Relaxed structures: TiZr2S2Se4

Biaxial strain was applied to TiZr2S2Se4 in the (010) plane. Positive strain is tensile. Indices refer to the conventional cell of the ordered crystal (C2/m). The atoms and the rest of the lattice relaxed, so that the only stress is the imposed one.

TiZr2S2Se4 (C2/m), relaxed in rVV10:
{"group": "C2/m", "cell": {"a": 13.637, "b": 3.711, "c": 8.811, "beta": 105.08}, "sites": [["S", "4i", 0.1977, 0, 0.6368], ["Se", "4i", 0.0184, 0.5, 0.3018], ["Se", "4i", 0.1377, 0, 0.0179], ["Ti", "2b", 0, 0.5, 0], ["Zr", "4i", 0.1681, 0, 0.3328]]}

TiZr2S2Se4 (C2/m), +0.75% biaxial strain in the (010) plane, relaxed in rVV10:
{"group": "C2/m", "cell": {"a": 13.74, "b": 3.702, "c": 8.877, "beta": 105.08}, "sites": [["S", "4i", 0.1982, 0, 0.6356], ["Se", "4i", 0.019, 0.5, 0.3006], ["Se", "4i", 0.1372, 0, 0.0191], ["Ti", "2b", 0, 0.5, 0], ["Zr", "4i", 0.1681, 0, 0.3329]]}

TiZr2S2Se4 (C2/m), +0.75% biaxial strain in the (010) plane, relaxed in r2SCAN+D3(BJ):
{"group": "C2/m", "cell": {"a": 13.696, "b": 3.666, "c": 8.82, "beta": 105.51}, "sites": [["S", "4i", 0.199, 0, 0.6346], ["Se", "4i", 0.0206, 0.5, 0.2989], ["Se", "4i", 0.1353, 0, 0.0202], ["Ti", "2b", 0, 0.5, 0], ["Zr", "4i", 0.1679, 0, 0.3328]]}

TiZr2S2Se4 (C2/m), +1.5% biaxial strain in the (010) plane, relaxed in rVV10:
{"group": "C2/m", "cell": {"a": 13.842, "b": 3.694, "c": 8.943, "beta": 105.08}, "sites": [["S", "4i", 0.1987, 0, 0.6345], ["Se", "4i", 0.0196, 0.5, 0.2995], ["Se", "4i", 0.1366, 0, 0.0203], ["Ti", "2b", 0, 0.5, 0], ["Zr", "4i", 0.1682, 0, 0.333]]}

TiZr2S2Se4 (C2/m), +1.5% biaxial strain in the (010) plane, relaxed in r2SCAN+D3(BJ):
{"group": "C2/m", "cell": {"a": 13.798, "b": 3.659, "c": 8.886, "beta": 105.51}, "sites": [["S", "4i", 0.1995, 0, 0.6335], ["Se", "4i", 0.0213, 0.5, 0.2977], ["Se", "4i", 0.1347, 0, 0.0214], ["Ti", "2b", 0, 0.5, 0], ["Zr", "4i", 0.168, 0, 0.3328]]}

TiZr2S2Se4 (C2/m), +2.25% biaxial strain in the (010) plane, relaxed in rVV10:
{"group": "C2/m", "cell": {"a": 13.945, "b": 3.686, "c": 9.009, "beta": 105.08}, "sites": [["S", "4i", 0.1992, 0, 0.6334], ["Se", "4i", 0.0202, 0.5, 0.2984], ["Se", "4i", 0.136, 0, 0.0215], ["Ti", "2b", 0, 0.5, 0], ["Zr", "4i", 0.1682, 0, 0.3331]]}

TiZr2S2Se4 (C2/m), +2.25% biaxial strain in the (010) plane, relaxed in r2SCAN+D3(BJ):
{"group": "C2/m", "cell": {"a": 13.9, "b": 3.654, "c": 8.952, "beta": 105.51}, "sites": [["S", "4i", 0.2001, 0, 0.6323], ["Se", "4i", 0.0219, 0.5, 0.2966], ["Se", "4i", 0.1341, 0, 0.0226], ["Ti", "2b", 0, 0.5, 0], ["Zr", "4i", 0.168, 0, 0.3329]]}

TiZr2S2Se4 (C2/m), +2.25% biaxial strain in the (010) plane, other dimensions held, relaxed in rVV10:
{"group": "C2/m", "cell": {"a": 13.945, "b": 3.711, "c": 9.009, "beta": 105.08}, "sites": [["S", "4i", 0.1997, 0, 0.6334], ["Se", "4i", 0.0206, 0.5, 0.2984], ["Se", "4i", 0.1356, 0, 0.0215], ["Ti", "2b", 0, 0.5, 0], ["Zr", "4i", 0.1683, 0, 0.3331]]}

TiZr2S2Se4 (C2/m), +2.25% biaxial strain in the (010) plane, other dimensions held, relaxed in r2SCAN+D3(BJ):
{"group": "C2/m", "cell": {"a": 13.9, "b": 3.673, "c": 8.952, "beta": 105.51}, "sites": [["S", "4i", 0.2004, 0, 0.6324], ["Se", "4i", 0.0223, 0.5, 0.2966], ["Se", "4i", 0.1338, 0, 0.0225], ["Ti", "2b", 0, 0.5, 0], ["Zr", "4i", 0.1681, 0, 0.3329]]}
